Relaxed structures: TiVGeSi3

Films of TiVGeSi3 with (100) faces were cut to different thicknesses. Each has the bulk's composition, and bare surfaces. Indices refer to the conventional cell of the ordered crystal (C2). The in-plane lattice was held at the bulk's, and all atoms relaxed.

The (100) surface of TiVGeSi3 (C2), 4.2 Å film, relaxed in PBE (VASP):
12
Lattice="8.2428 0 0 0 4.8824 0 0 0 15.0785" pbc="T T F"
Si 2.427 3.37 6.183
Si 3.756 0.568 6.346
Ge 0.523 1.336 6.329
Si 5.698 3.798 6.647
Ti 6.202 1.356 6.792
V 8.184 3.809 7.053
V 4.063 2.482 8.026
Ti 2.081 0.052 8.287
Si 1.576 2.492 8.432
Ge 4.644 0.073 8.749
Si 7.878 0.84 8.733
Si 6.548 2.921 8.895

The (100) surface of TiVGeSi3 (C2), 6.2 Å film, relaxed in PBE (VASP):
18
Lattice="8.2428 0 0 0 4.8824 0 0 0 17.1571" pbc="T T F"
Ge 0.651 1.243 6.301
Si 3.605 1.196 6.447
Ti 6.255 1.261 6.477
Si 5.591 3.663 6.488
Si 2.556 3.463 6.569
V 8.209 3.707 6.668
Ti 2.081 0.125 8.579
Ge 4.831 0.125 8.579
Si 7.542 0.125 8.579
Si 1.231 2.566 8.579
V 4.057 2.566 8.579
Si 6.89 2.566 8.579
V 8.209 1.426 10.489
Si 2.556 1.669 10.588
Si 5.591 1.469 10.669
Si 3.605 3.937 10.71
Ti 6.255 3.872 10.68
Ge 0.651 3.89 10.856

The (100) surface of TiVGeSi3 (C2), 8.3 Å film, relaxed in PBE (VASP):
24
Lattice="8.2428 0 0 0 4.8824 0 0 0 19.2356" pbc="T T F"
Si 3.643 1.159 6.36
Ge 0.606 1.276 6.353
Ti 6.266 1.28 6.543
Si 2.527 3.345 6.484
Si 5.657 3.678 6.521
V 8.216 3.734 6.762
Ti 2.073 0.108 8.421
Ge 4.831 0.102 8.522
V 4.07 2.561 8.511
Si 7.513 0.218 8.65
Si 1.276 2.531 8.586
Si 6.9 2.626 8.648
Si 2.779 1.349 10.588
Si 3.392 3.757 10.586
Si 5.398 1.444 10.65
V 8.191 1.414 10.725
Ge 0.709 3.873 10.713
Ti 6.195 3.867 10.814
V 4.095 0.241 12.474
Si 1.535 0.297 12.715
Ti 2.144 2.695 12.692
Si 6.649 0.63 12.751
Ge 4.727 2.699 12.883
Si 7.764 2.816 12.876
